Computed properties of Sr4IrSbO8 (C2/m)

This crystal was modelled from Sr4RhTaO8 (C2/m; itself made from Sr2IrO4 by substitution) by replacing Ta by Sb, then replacing Rh by Ir.

Method
The DFT code relaxed the cell in PBEsol, with the DFT code's soft PAW datasets, plane waves to 420 eV, Gaussian smearing of 0.1 eV. That geometry also served for r2SCAN. A copy was also relaxed with the machine-learned potential SevenNet-0.

Computing times, on virtual CPUs of a shared Intel Xeon (Granite Rapids) server
Method | k-points | One run
PBEsol | 8×8×4 | 70 s on 1 CPU
r2SCAN | 8×8×4 | 3.3 min on 1 CPU
HSEsol | 5×5×2 | 6.9 min on 2 CPUs
SevenNet-0 | n/a | under 1 s on 1 CPU
One run is the wall time to compute the 14-atom cell from scratch, at fixed geometry with those k-points, plus any analysis of its bands, orbitals and charges, which differs between methods.

A machine-learned potential finds that this structure, once disturbed, distorts and gains at least 14 meV per atom. Spin-orbit coupling is left out of the properties listed below, though the crystal holds Ir.

Structure
data_Sr4IrSbO8
_symmetry_space_group_name_H-M 'C2/m'
_symmetry_Int_Tables_number 12
_cell_length_a 13.117
_cell_length_b 4.027
_cell_length_c 7.91
_cell_angle_alpha 90
_cell_angle_beta 107.61
_cell_angle_gamma 90
loop_
_atom_site_label
_atom_site_fract_x
_atom_site_fract_y
_atom_site_fract_z
O1 0 0.5 0.5
O2 0.0319 0 0.7696
O3 0.1563 0 0.1184
O4 0.1661 0 0.5691
O5 0 0.5 0
Sr1 0.3506 0 0.2099
Sr2 0.643 0 0.3402
Ir1 0 0 0.5
Sb1 0 0 0

Properties
Property | Method and value
Band gap (eV) | PBEsol gives 0.00, r2SCAN gives 0.14
Formation energy (eV/atom) | PBEsol gives −2.189
Volume per atom (Å³) | PBEsol gives 14.23, SevenNet-0 gives 15.03
Bulk modulus (GPa) | SevenNet-0 gives 94

It has no band gap in PBEsol, and the states at the Fermi level are mainly Ir d and O p.

Stability
At 0 K, SevenNet-0 finds it unstable, with imaginary vibration in a supercell of 56 atoms (down to 111i cm⁻¹).